Relaxed structures: Au3Ge

Hydrostatic pressure was applied to Au3Ge. The atoms and the lattice relaxed at each pressure.

Au3Ge (Fm-3m), at 5 GPa, relaxed in r2SCAN (VASP):
{"group": "Fm-3m", "cell": {"a": 6.509}, "sites": [["Au", "4a", 0, 0, 0], ["Au", "8c", 0.25, 0.25, 0.25], ["Ge", "4b", 0, 0, 0.5]]}

Au3Ge (Fm-3m), at 5 GPa, relaxed in PBEsol (GPAW):
{"group": "Fm-3m", "cell": {"a": 6.477}, "sites": [["Au", "4a", 0, 0, 0], ["Au", "8c", 0.25, 0.25, 0.25], ["Ge", "4b", 0, 0, 0.5]]}

Au3Ge (Fm-3m), at 10 GPa, relaxed in r2SCAN (VASP):
{"group": "Fm-3m", "cell": {"a": 6.444}, "sites": [["Au", "4a", 0, 0, 0], ["Au", "8c", 0.25, 0.25, 0.25], ["Ge", "4b", 0, 0, 0.5]]}

Au3Ge (Fm-3m), at 10 GPa, relaxed in PBEsol (GPAW):
{"group": "Fm-3m", "cell": {"a": 6.417}, "sites": [["Au", "4a", 0, 0, 0], ["Au", "8c", 0.25, 0.25, 0.25], ["Ge", "4b", 0, 0, 0.5]]}

Au3Ge (Fm-3m), at 15 GPa, relaxed in r2SCAN (VASP):
{"group": "Fm-3m", "cell": {"a": 6.388}, "sites": [["Au", "4a", 0, 0, 0], ["Au", "8c", 0.25, 0.25, 0.25], ["Ge", "4b", 0, 0, 0.5]]}

Au3Ge (Fm-3m), at 15 GPa, relaxed in PBEsol (GPAW):
{"group": "Fm-3m", "cell": {"a": 6.365}, "sites": [["Au", "4a", 0, 0, 0], ["Au", "8c", 0.25, 0.25, 0.25], ["Ge", "4b", 0, 0, 0.5]]}
